Relaxed structures: Ba3SrNi2Bi2O12

In Ba3SrNi2Bi2O12, every Bi atom was replaced by P, As or Sb. Each began in the structure of Ba3SrNi2Bi2O12, and the atoms and the lattice relaxed within its symmetry.

Ba3SrNi2P2O12 (P-4m2), spin-polarized, relaxed in PBEsol (GPAW):
{"group": "P-4m2", "cell": {"a": 5.342, "c": 8.202}, "sites": [["Ba", "1a", 0, 0, 0], ["Ba", "1b", 0.5, 0.5, 0], ["Ba", "1c", 0.5, 0.5, 0.5], ["Ni", "2g", 0, 0.5, 0.7098], ["O", "2g", 0, 0.5, 0.0552], ["O", "2g", 0, 0.5, 0.472], ["O", "8l", 0.2314, 0.2634, 0.2604], ["P", "2g", 0, 0.5, 0.2561], ["Sr", "1d", 0, 0, 0.5]]}

Ba3SrNi2As2O12 (P-4m2), relaxed in PBEsol (GPAW):
{"group": "P-4m2", "cell": {"a": 5.51, "c": 7.773}, "sites": [["As", "2g", 0, 0.5, 0.2526], ["Ba", "1a", 0, 0, 0], ["Ba", "1b", 0.5, 0.5, 0], ["Ba", "1c", 0.5, 0.5, 0.5], ["Ni", "2g", 0, 0.5, 0.7487], ["O", "2g", 0, 0.5, 0.0067], ["O", "2g", 0, 0.5, 0.4962], ["O", "8l", 0.2403, 0.2513, 0.2558], ["Sr", "1d", 0, 0, 0.5]]}

Ba3SrNi2Sb2O12 (P-4m2), relaxed in PBEsol (GPAW):
{"group": "P-4m2", "cell": {"a": 5.623, "c": 7.939}, "sites": [["Ba", "1a", 0, 0, 0], ["Ba", "1b", 0.5, 0.5, 0], ["Ba", "1c", 0.5, 0.5, 0.5], ["Ni", "2g", 0, 0.5, 0.7488], ["O", "2g", 0, 0.5, 0.5037], ["O", "2g", 0, 0.5, 0.9984], ["O", "8l", 0.2438, 0.2489, 0.745], ["Sb", "2g", 0, 0.5, 0.2522], ["Sr", "1d", 0, 0, 0.5]]}

Ba3SrNi2Sb2O12 (P-4m2), held on the lattice of Ba3SrNi2Bi2O12, spin-polarized, relaxed in r2SCAN (VASP):
{"group": "P-4m2", "cell": {"a": 5.752, "c": 8.127}, "sites": [["Ba", "1a", 0, 0, 0], ["Ba", "1b", 0.5, 0.5, 0], ["Ba", "1c", 0.5, 0.5, 0.5], ["Ni", "2g", 0, 0.5, 0.7487], ["O", "2g", 0, 0.5, 0.004], ["O", "2g", 0, 0.5, 0.4993], ["O", "8l", 0.2441, 0.2493, 0.2548], ["Sb", "2g", 0, 0.5, 0.2524], ["Sr", "1d", 0, 0, 0.5]]}

Ba3SrNi2Sb2O12 (P-4m2), held on the lattice of Ba3SrNi2Bi2O12, spin-polarized, relaxed in PBEsol (GPAW) (doubtful):
{"group": "P-4m2", "cell": {"a": 5.732, "c": 8.098}, "sites": [["Ba", "1a", 0, 0, 0], ["Ba", "1b", 0.5, 0.5, 0], ["Ba", "1c", 0.5, 0.5, 0.5], ["Ni", "2g", 0, 0.5, 0.7478], ["O", "2g", 0, 0.5, 0.5027], ["O", "2g", 0, 0.5, 0], ["O", "8l", 0.2452, 0.2479, 0.7449], ["Sb", "2g", 0, 0.5, 0.2523], ["Sr", "1d", 0, 0, 0.5]]}
